Relaxed structures: Pt9CuIn2

One point defect at a time was put into Pt9CuIn2: Pt vacancy (site 4 of 4); C interstitial. The perfect cell has 24 atoms. Its lattice was held, and the atoms relaxed.

Pt9CuIn2 (P4/mmm), relaxed in r2SCAN (VASP):
{"group": "P4/mmm", "cell": {"a": 3.97, "c": 11.914}, "sites": [["Cu", "1c", 0.5, 0.5, 0], ["In", "2h", 0.5, 0.5, 0.3276], ["Pt", "1a", 0, 0, 0], ["Pt", "2e", 0, 0.5, 0.5], ["Pt", "2g", 0, 0, 0.329], ["Pt", "4i", 0, 0.5, 0.1567]]}

Pt9CuIn2 (P4/mmm), relaxed in PBEsol (VASP):
{"group": "P4/mmm", "cell": {"a": 3.945, "c": 11.827}, "sites": [["Cu", "1c", 0.5, 0.5, 0], ["In", "2h", 0.5, 0.5, 0.3276], ["Pt", "1a", 0, 0, 0], ["Pt", "2e", 0, 0.5, 0.5], ["Pt", "2g", 0, 0, 0.329], ["Pt", "4i", 0, 0.5, 0.1567]]}

Pt9CuIn2 (P4/mmm), relaxed in TM (VASP):
{"group": "P4/mmm", "cell": {"a": 3.949, "c": 11.826}, "sites": [["Cu", "1c", 0.5, 0.5, 0], ["In", "2h", 0.5, 0.5, 0.3275], ["Pt", "1a", 0, 0, 0], ["Pt", "2e", 0, 0.5, 0.5], ["Pt", "2g", 0, 0, 0.3288], ["Pt", "4i", 0, 0.5, 0.1567]]}

A neutral Pt vacancy (site 4 of 4) in Pt9CuIn2 (P4/mmm), 24-atom cell, relaxed in r2SCAN (VASP):
23
Lattice="3.9703 3.9703 0 3.9703 -3.9703 0 -3.9703 0 -11.9136" pbc="T T T"
Pt 0 -3.945 -11.864
Cu -1.953 -1.985 -11.873
Cu 1.953 -1.985 -11.873
Pt 0 -0.025 -11.864
Pt -1.985 0 -10.05
Pt 1.985 0 -10.05
Pt 0 1.985 -10.045
In 1.846 -1.985 -8.112
In 2.124 1.985 -8.112
Pt 3.97 -0.089 -8.005
Pt 0 0.089 -8.005
Pt 0 -1.985 -5.99
Pt -1.985 0 -6.001
Pt 1.985 0 -6.001
Pt 3.97 -1.985 -5.891
In 1.994 -1.985 -3.905
Pt 0 -0.028 -3.911
Pt 3.97 0.028 -3.911
In 1.977 1.985 -3.905
Pt 3.97 1.985 -1.861
Pt 3.97 -1.985 -1.838
Pt 1.985 0 -1.84
Pt 5.955 0 -1.84

A neutral Pt vacancy (site 4 of 4) in Pt9CuIn2 (P4/mmm), 24-atom cell, relaxed in PBEsol (VASP):
23
Lattice="3.9451 3.9451 0 3.9451 -3.9451 0 -3.9451 0 -11.8271" pbc="T T T"
Pt 0 -3.916 -11.779
Cu -1.939 -1.973 -11.785
Cu 1.939 -1.973 -11.785
Pt 0 -0.029 -11.779
Pt -1.973 0 -9.979
Pt 1.973 0 -9.979
Pt 0 1.973 -9.977
In 1.826 -1.973 -8.058
In 2.119 1.973 -8.058
Pt 3.945 -0.099 -7.942
Pt 0 0.099 -7.942
Pt -1.973 0 -5.954
Pt 1.973 0 -5.954
Pt 0 -1.973 -5.946
Pt 3.945 -1.973 -5.853
In 1.979 -1.973 -3.876
Pt 0 -0.028 -3.882
Pt 3.945 0.028 -3.882
In 1.966 1.973 -3.876
Pt 3.945 -1.973 -1.831
Pt 1.973 0 -1.827
Pt 5.918 0 -1.827
Pt 3.945 1.973 -1.836

A neutral C interstitial in Pt9CuIn2 (P4/mmm), 24-atom cell, relaxed in r2SCAN (VASP):
{"group": "I4mm", "cell": {"a": 5.615, "c": 23.827}, "sites": [["C", "2a", 0, 0, 0.0819], ["Cu", "4b", 0, 0.5, 0.0008], ["In", "4b", 0, 0.5, 0.1707], ["In", "4b", 0, 0.5, 0.3398], ["Pt", "2a", 0, 0, 0.171], ["Pt", "2a", 0, 0, 0.3384], ["Pt", "2a", 0, 0, 0.5013], ["Pt", "2a", 0, 0, 0.6697], ["Pt", "2a", 0, 0, 0.8388], ["Pt", "2a", 0, 0, 0.998], ["Pt", "8c", 0.2433, 0.2433, 0.5826], ["Pt", "8c", 0.2484, 0.2484, 0.4227], ["Pt", "8c", 0.2495, 0.2495, 0.7552]]}

A neutral C interstitial in Pt9CuIn2 (P4/mmm), 24-atom cell, relaxed in PBEsol (VASP):
{"group": "I4mm", "cell": {"a": 5.579, "c": 23.654}, "sites": [["C", "2a", 0, 0, 0.0827], ["Cu", "4b", 0, 0.5, 0.0008], ["In", "4b", 0, 0.5, 0.1706], ["In", "4b", 0, 0.5, 0.3397], ["Pt", "2a", 0, 0, 0.1712], ["Pt", "2a", 0, 0, 0.3384], ["Pt", "2a", 0, 0, 0.5012], ["Pt", "2a", 0, 0, 0.6697], ["Pt", "2a", 0, 0, 0.8389], ["Pt", "2a", 0, 0, 0.9981], ["Pt", "8c", 0.243, 0.243, 0.5824], ["Pt", "8c", 0.2485, 0.2485, 0.4227], ["Pt", "8c", 0.2494, 0.2494, 0.7552]]}

A neutral C interstitial in Pt9CuIn2 (P4/mmm), 24-atom cell, relaxed in TM (VASP):
{"group": "I4mm", "cell": {"a": 5.585, "c": 23.653}, "sites": [["C", "2a", 0, 0, 0.0829], ["Cu", "4b", 0, 0.5, 0.0006], ["In", "4b", 0, 0.5, 0.1704], ["In", "4b", 0, 0.5, 0.3397], ["Pt", "2a", 0, 0, 0.1712], ["Pt", "2a", 0, 0, 0.3385], ["Pt", "2a", 0, 0, 0.5013], ["Pt", "2a", 0, 0, 0.6697], ["Pt", "2a", 0, 0, 0.839], ["Pt", "2a", 0, 0, 0.9983], ["Pt", "8c", 0.2432, 0.2432, 0.5824], ["Pt", "8c", 0.2486, 0.2486, 0.4228], ["Pt", "8c", 0.2494, 0.2494, 0.7552]]}
